Computed properties of SrAuSn (P63/mmc)

This crystal was built from BaAuSn (P63/mmc) by replacing Ba by Sr.

Method
The geometry is from r2SCAN (our DFT code, 500 eV cutoff) under symmetry constraints. Values from PBEsol (our DFT code) follow a separate relaxation.

Computing times, on virtual CPUs of a shared AMD EPYC server
Method | k-points | One run
r2SCAN (our DFT code) | 10×10×4 | 47 s on 1 CPU
PBEsol (our DFT code) | 10×10×4 | 31 s on 1 CPU
r2SCAN+rVV10 (VASP) | 10×10×4 | not given
OFR2 (VASP) | 10×10×4 | not given
HSE06 (our DFT code) | 8×8×3 | 54 s on 4 CPUs
One run is the wall time to compute the 6-atom cell from scratch, at fixed geometry with those k-points, plus any analysis of its bands, orbitals and charges, which differs between methods.

The cell's proportions changed by 24% as it relaxed. A machine-learned potential finds that this structure, once disturbed, distorts and gains at least 56 meV per atom. The plasma energy is the unscreened one, from the bands' slopes on the Fermi surface, which was sampled on a fine grid of its own, and not on the k-mesh. It is not the plasmon's energy, which is shifted by transitions between bands. Among metals that have been measured, Drude fits to optical data mostly come within 10% of such values for simple and noble metals. They are up to about 40% lower for transition metals and their compounds, and lower still for strongly correlated ones. The mean over directions is a root mean square. Spin-orbit coupling can matter with Au: in tests on metals with 5d elements, it lowered the plasma energy by 5% typically and 17% at most. The product ρλ of resistivity and mean free path follows from the Fermi surface alone, which was sampled on a fine grid of its own, and not on the k-mesh. It assumes one mean free path λ for all electrons, and gives neither ρ nor λ by itself. The smaller it is, the less resistivity a thin film's or wire's surfaces add. As a guide to real films it is rough: among metals that have been measured, fits to resistivity against thickness match it for some, and are larger for most, at times tenfold. The mean over directions is a harmonic one. Spin-orbit coupling can matter with Au: in tests on W and Pt, it raised ρλ by 10 to 25%.

Structure
The crystal is hexagonal (P63/mmc). Its primitive cell in fractional coordinates:
a, b, c = 4.735, 4.735, 8.713 Å; α, β, γ = 90°, 90°, 120°
Sn 0.3333 0.6667 0.75
Sn 0.6667 0.3333 0.25
Sr 0 0 0
Sr 0 0 0.5
Au 0.3333 0.6667 0.25
Au 0.6667 0.3333 0.75

Stability
At 0 K, PBEsol finds no imaginary vibration at the zone centre, though the machine-learned potential MACE-MPA-0 finds a vibration that is very soft or unstable.

Properties
Property | Method and value
Formation energy (eV/atom) | r2SCAN gives −0.753, PBEsol gives −0.709
Volume per atom (Å³) | r2SCAN gives 28.19, PBEsol gives 26.36
Drude plasma energy (mean over directions), in eV | r2SCAN gives 4.51, PBEsol gives 4.54
Resistivity times mean free path, ρλ (mean over directions), in 10⁻¹⁶ Ω m² | r2SCAN gives 13.3, PBEsol gives 14.8

It has no band gap in r2SCAN. It has none in HSE06 either.